Relaxed structures: InGa2P3

Biaxial strain was applied to InGa2P3 in the (001) plane. Positive strain is tensile. Indices refer to the conventional cell of the ordered crystal (I-4m2). The atoms and the rest of the lattice relaxed, so that the only stress is the imposed one.

InGa2P3 (I-4m2), relaxed in r2SCAN (VASP):
{"group": "I-4m2", "cell": {"a": 3.95, "c": 16.899}, "sites": [["Ga", "4e", 0, 0, 0.171], ["In", "2b", 0, 0, 0.5], ["P", "2d", 0, 0.5, 0.75], ["P", "4f", 0, 0.5, 0.0928]]}

InGa2P3 (I-4m2), relaxed in PBEsol+D3 (GPAW):
{"group": "I-4m2", "cell": {"a": 3.94, "c": 16.81}, "sites": [["Ga", "4e", 0, 0, 0.1705], ["In", "2b", 0, 0, 0.5], ["P", "2d", 0, 0.5, 0.75], ["P", "4f", 0, 0.5, 0.0916]]}

InGa2P3 (I-4m2), relaxed in MS1 (VASP):
{"group": "I-4m2", "cell": {"a": 3.959, "c": 17.019}, "sites": [["Ga", "4e", 0, 0, 0.171], ["In", "2b", 0, 0, 0.5], ["P", "2d", 0, 0.5, 0.75], ["P", "4f", 0, 0.5, 0.0927]]}

InGa2P3 (I-4m2), relaxed in HSE06 (VASP):
{"group": "I-4m2", "cell": {"a": 3.954, "c": 16.912}, "sites": [["Ga", "4e", 0, 0, 0.1708], ["In", "2b", 0, 0, 0.5], ["P", "2d", 0, 0.5, 0.75], ["P", "4f", 0, 0.5, 0.0925]]}

InGa2P3 (I-4m2), -2.4% biaxial strain in the (001) plane, relaxed in r2SCAN (VASP):
{"group": "I-4m2", "cell": {"a": 3.855, "c": 17.262}, "sites": [["Ga", "4e", 0, 0, 0.171], ["In", "2b", 0, 0, 0.5], ["P", "2d", 0, 0.5, 0.75], ["P", "4f", 0, 0.5, 0.0929]]}

InGa2P3 (I-4m2), -2.4% biaxial strain in the (001) plane, relaxed in PBEsol (VASP):
{"group": "I-4m2", "cell": {"a": 3.844, "c": 17.212}, "sites": [["Ga", "4e", 0, 0, 0.1709], ["In", "2b", 0, 0, 0.5], ["P", "2d", 0, 0.5, 0.75], ["P", "4f", 0, 0.5, 0.0928]]}

InGa2P3 (I-4m2), -2.4% biaxial strain in the (001) plane, relaxed in PBEsol+D3 (GPAW):
{"group": "I-4m2", "cell": {"a": 3.845, "c": 17.223}, "sites": [["Ga", "4e", 0, 0, 0.1705], ["In", "2b", 0, 0, 0.5], ["P", "2d", 0, 0.5, 0.75], ["P", "4f", 0, 0.5, 0.0915]]}

InGa2P3 (I-4m2), -2.4% biaxial strain in the (001) plane, relaxed in MS1 (VASP):
{"group": "I-4m2", "cell": {"a": 3.867, "c": 17.314}, "sites": [["Ga", "4e", 0, 0, 0.1711], ["In", "2b", 0, 0, 0.5], ["P", "2d", 0, 0.5, 0.75], ["P", "4f", 0, 0.5, 0.0929]]}

InGa2P3 (I-4m2), -2.4% biaxial strain in the (001) plane, relaxed in HSE06 (VASP):
{"group": "I-4m2", "cell": {"a": 3.859, "c": 17.274}, "sites": [["Ga", "4e", 0, 0, 0.1708], ["In", "2b", 0, 0, 0.5], ["P", "2d", 0, 0.5, 0.75], ["P", "4f", 0, 0.5, 0.0925]]}

InGa2P3 (I-4m2), -1.2% biaxial strain in the (001) plane, relaxed in r2SCAN (VASP):
{"group": "I-4m2", "cell": {"a": 3.902, "c": 17.083}, "sites": [["Ga", "4e", 0, 0, 0.171], ["In", "2b", 0, 0, 0.5], ["P", "2d", 0, 0.5, 0.75], ["P", "4f", 0, 0.5, 0.0929]]}

InGa2P3 (I-4m2), -1.2% biaxial strain in the (001) plane, relaxed in PBEsol (VASP):
{"group": "I-4m2", "cell": {"a": 3.891, "c": 17.024}, "sites": [["Ga", "4e", 0, 0, 0.1709], ["In", "2b", 0, 0, 0.5], ["P", "2d", 0, 0.5, 0.75], ["P", "4f", 0, 0.5, 0.0928]]}

InGa2P3 (I-4m2), -1.2% biaxial strain in the (001) plane, relaxed in PBEsol+D3 (GPAW):
{"group": "I-4m2", "cell": {"a": 3.893, "c": 17.019}, "sites": [["Ga", "4e", 0, 0, 0.1705], ["In", "2b", 0, 0, 0.5], ["P", "2d", 0, 0.5, 0.75], ["P", "4f", 0, 0.5, 0.0916]]}

InGa2P3 (I-4m2), -1.2% biaxial strain in the (001) plane, relaxed in MS1 (VASP):
{"group": "I-4m2", "cell": {"a": 3.915, "c": 17.15}, "sites": [["Ga", "4e", 0, 0, 0.1709], ["In", "2b", 0, 0, 0.5], ["P", "2d", 0, 0.5, 0.75], ["P", "4f", 0, 0.5, 0.0928]]}

InGa2P3 (I-4m2), -1.2% biaxial strain in the (001) plane, relaxed in HSE06 (VASP):
{"group": "I-4m2", "cell": {"a": 3.906, "c": 17.093}, "sites": [["Ga", "4e", 0, 0, 0.1708], ["In", "2b", 0, 0, 0.5], ["P", "2d", 0, 0.5, 0.75], ["P", "4f", 0, 0.5, 0.0925]]}

InGa2P3 (I-4m2), +1.2% biaxial strain in the (001) plane, relaxed in r2SCAN (VASP):
{"group": "I-4m2", "cell": {"a": 3.997, "c": 16.71}, "sites": [["Ga", "4e", 0, 0, 0.171], ["In", "2b", 0, 0, 0.5], ["P", "2d", 0, 0.5, 0.75], ["P", "4f", 0, 0.5, 0.0928]]}

InGa2P3 (I-4m2), +1.2% biaxial strain in the (001) plane, relaxed in PBEsol (VASP):
{"group": "I-4m2", "cell": {"a": 3.985, "c": 16.638}, "sites": [["Ga", "4e", 0, 0, 0.171], ["In", "2b", 0, 0, 0.5], ["P", "2d", 0, 0.5, 0.75], ["P", "4f", 0, 0.5, 0.0928]]}

InGa2P3 (I-4m2), +1.2% biaxial strain in the (001) plane, relaxed in PBEsol+D3 (GPAW):
{"group": "I-4m2", "cell": {"a": 3.987, "c": 16.598}, "sites": [["Ga", "4e", 0, 0, 0.1706], ["In", "2b", 0, 0, 0.5], ["P", "2d", 0, 0.5, 0.75], ["P", "4f", 0, 0.5, 0.0916]]}

InGa2P3 (I-4m2), +1.2% biaxial strain in the (001) plane, relaxed in MS1 (VASP):
{"group": "I-4m2", "cell": {"a": 4.01, "c": 16.829}, "sites": [["Ga", "4e", 0, 0, 0.1698], ["In", "2b", 0, 0, 0.5], ["P", "2d", 0, 0.5, 0.75], ["P", "4f", 0, 0.5, 0.0922]]}

InGa2P3 (I-4m2), +1.2% biaxial strain in the (001) plane, relaxed in HSE06 (VASP):
{"group": "I-4m2", "cell": {"a": 4.001, "c": 16.72}, "sites": [["Ga", "4e", 0, 0, 0.1708], ["In", "2b", 0, 0, 0.5], ["P", "2d", 0, 0.5, 0.75], ["P", "4f", 0, 0.5, 0.0924]]}

InGa2P3 (I-4m2), +2.4% biaxial strain in the (001) plane, relaxed in r2SCAN (VASP):
{"group": "I-4m2", "cell": {"a": 4.044, "c": 16.516}, "sites": [["Ga", "4e", 0, 0, 0.171], ["In", "2b", 0, 0, 0.5], ["P", "2d", 0, 0.5, 0.75], ["P", "4f", 0, 0.5, 0.0928]]}

InGa2P3 (I-4m2), +2.4% biaxial strain in the (001) plane, relaxed in PBEsol (VASP):
{"group": "I-4m2", "cell": {"a": 4.033, "c": 16.438}, "sites": [["Ga", "4e", 0, 0, 0.171], ["In", "2b", 0, 0, 0.5], ["P", "2d", 0, 0.5, 0.75], ["P", "4f", 0, 0.5, 0.0928]]}

InGa2P3 (I-4m2), +2.4% biaxial strain in the (001) plane, relaxed in PBEsol+D3 (GPAW):
{"group": "I-4m2", "cell": {"a": 4.035, "c": 16.38}, "sites": [["Ga", "4e", 0, 0, 0.1706], ["In", "2b", 0, 0, 0.5], ["P", "2d", 0, 0.5, 0.75], ["P", "4f", 0, 0.5, 0.0917]]}

InGa2P3 (I-4m2), +2.4% biaxial strain in the (001) plane, relaxed in MS1 (VASP):
{"group": "I-4m2", "cell": {"a": 4.058, "c": 16.682}, "sites": [["Ga", "4e", 0, 0, 0.1698], ["In", "2b", 0, 0, 0.5], ["P", "2d", 0, 0.5, 0.75], ["P", "4f", 0, 0.5, 0.0921]]}

InGa2P3 (I-4m2), +2.4% biaxial strain in the (001) plane, relaxed in HSE06 (VASP):
{"group": "I-4m2", "cell": {"a": 4.048, "c": 16.519}, "sites": [["Ga", "4e", 0, 0, 0.1709], ["In", "2b", 0, 0, 0.5], ["P", "2d", 0, 0.5, 0.75], ["P", "4f", 0, 0.5, 0.0924]]}

InGa2P3 (I-4m2), +2.4% biaxial strain in the (001) plane, other dimensions held, relaxed in r2SCAN (VASP):
{"group": "I-4m2", "cell": {"a": 4.044, "c": 16.899}, "sites": [["Ga", "4e", 0, 0, 0.1709], ["In", "2b", 0, 0, 0.5], ["P", "2d", 0, 0.5, 0.75], ["P", "4f", 0, 0.5, 0.0926]]}

InGa2P3 (I-4m2), +2.4% biaxial strain in the (001) plane, other dimensions held, relaxed in PBEsol (VASP):
{"group": "I-4m2", "cell": {"a": 4.033, "c": 16.833}, "sites": [["Ga", "4e", 0, 0, 0.1709], ["In", "2b", 0, 0, 0.5], ["P", "2d", 0, 0.5, 0.75], ["P", "4f", 0, 0.5, 0.0926]]}

InGa2P3 (I-4m2), +2.4% biaxial strain in the (001) plane, other dimensions held, relaxed in PBEsol+D3 (GPAW):
{"group": "I-4m2", "cell": {"a": 4.035, "c": 16.81}, "sites": [["Ga", "4e", 0, 0, 0.1705], ["In", "2b", 0, 0, 0.5], ["P", "2d", 0, 0.5, 0.75], ["P", "4f", 0, 0.5, 0.0915]]}

InGa2P3 (I-4m2), +2.4% biaxial strain in the (001) plane, other dimensions held, relaxed in MS1 (VASP):
{"group": "I-4m2", "cell": {"a": 4.058, "c": 16.992}, "sites": [["Ga", "4e", 0, 0, 0.1697], ["In", "2b", 0, 0, 0.5], ["P", "2d", 0, 0.5, 0.75], ["P", "4f", 0, 0.5, 0.0919]]}

InGa2P3 (I-4m2), +2.4% biaxial strain in the (001) plane, other dimensions held, relaxed in HSE06 (VASP):
{"group": "I-4m2", "cell": {"a": 4.048, "c": 16.912}, "sites": [["Ga", "4e", 0, 0, 0.1708], ["In", "2b", 0, 0, 0.5], ["P", "2d", 0, 0.5, 0.75], ["P", "4f", 0, 0.5, 0.0922]]}
